Relaxed structures: LaMoO4

In LaMoO4, every Mo atom was replaced by Cr or W. Each began in the structure of LaMoO4, and the atoms and the lattice relaxed within its symmetry.

LaMoO4 (I41/a), spin-polarized, unstable to distortion according to a learned potential, relaxed in PBEsol (Quantum ESPRESSO):
{"group": "I4_1/a", "origin": 2, "cell": {"a": 5.373, "c": 11.532}, "sites": [["La", "4b", 0, 0.25, 0.625], ["Mo", "4a", 0, 0.25, 0.125], ["O", "16f", 0.1586, 0.0003, 0.7952]]}

LaCrO4 (I41/a), held on the lattice of LaMoO4, spin-polarized, relaxed in r2SCAN (VASP):
{"group": "I4_1/a", "origin": 2, "cell": {"a": 5.412, "c": 11.645}, "sites": [["Cr", "4a", 0, 0.25, 0.125], ["La", "4b", 0, 0.25, 0.625], ["O", "16f", 0.1205, 0.4975, 0.2007]]}

LaCrO4 (I41/a), held on the lattice of LaMoO4, spin-polarized, relaxed in PBEsol (Quantum ESPRESSO):
{"group": "I4_1/a", "origin": 2, "cell": {"a": 5.373, "c": 11.532}, "sites": [["Cr", "4a", 0, 0.25, 0.125], ["La", "4b", 0, 0.25, 0.625], ["O", "16f", 0.1201, 0.4965, 0.2016]]}
